Relaxed structures: WMoN2

In WMoN2, one W atom in 8 was replaced by Ti or Sb. All runs used one cell of 32 atoms, in which the atoms and the lattice relaxed.

WMoN2 (P63/mmc), relaxed in PBEsol (Quantum ESPRESSO):
{"group": "P6_3/mmc", "cell": {"a": 2.837, "c": 11.374}, "sites": [["Mo", "2a", 0, 0, 0], ["N", "4f", "1/3", "2/3", 0.1303], ["W", "2b", 0, 0, 0.25]]}

Ti substituting for W in WMoN2 (P63/mmc), 1 in 8, relaxed in PBEsol (Quantum ESPRESSO):
{"group": "P-6m2", "cell": {"a": 5.663, "c": 11.351}, "sites": [["Mo", "2g", 0, 0, 0.2457], ["Mo", "6n", 0.0028, 0.5014, 0.2486], ["N", "2h", "1/3", "2/3", 0.3806], ["N", "2i", "2/3", "1/3", 0.1196], ["N", "6n", 0.1661, 0.3322, 0.12], ["N", "6n", 0.3336, 0.1668, 0.3805], ["Ti", "1a", 0, 0, 0], ["W", "1b", 0, 0, 0.5], ["W", "3j", 0.5001, 0.0002, 0], ["W", "3k", 0.5003, 0.0006, 0.5]]}

Sb substituting for W in WMoN2 (P63/mmc), 1 in 8, relaxed in PBEsol (Quantum ESPRESSO):
{"group": "P-6m2", "cell": {"a": 5.719, "c": 11.457}, "sites": [["Mo", "2g", 0, 0, 0.2507], ["Mo", "6n", 0.5036, 0.0072, 0.2517], ["N", "2h", "1/3", "2/3", 0.3799], ["N", "2i", "2/3", "1/3", 0.1162], ["N", "6n", 0.1744, 0.3488, 0.1333], ["N", "6n", 0.3337, 0.1669, 0.3834], ["Sb", "1a", 0, 0, 0], ["W", "1b", 0, 0, 0.5], ["W", "3j", 0.0012, 0.5006, 0], ["W", "3k", 0.001, 0.5005, 0.5]]}

Sb substituting for W in WMoN2 (P63/mmc), 1 in 8, relaxed in r2SCAN (VASP):
{"group": "P-6m2", "cell": {"a": 5.752, "c": 11.559}, "sites": [["Mo", "2g", 0, 0, 0.2503], ["Mo", "6n", 0.5048, 0.0097, 0.251], ["N", "2h", "1/3", "2/3", 0.3807], ["N", "2i", "2/3", "1/3", 0.1146], ["N", "6n", 0.1736, 0.3472, 0.1319], ["N", "6n", 0.3339, 0.167, 0.3848], ["Sb", "1a", 0, 0, 0], ["W", "1b", 0, 0, 0.5], ["W", "3j", 0.0006, 0.5003, 0], ["W", "3k", 0.0011, 0.5005, 0.5]]}
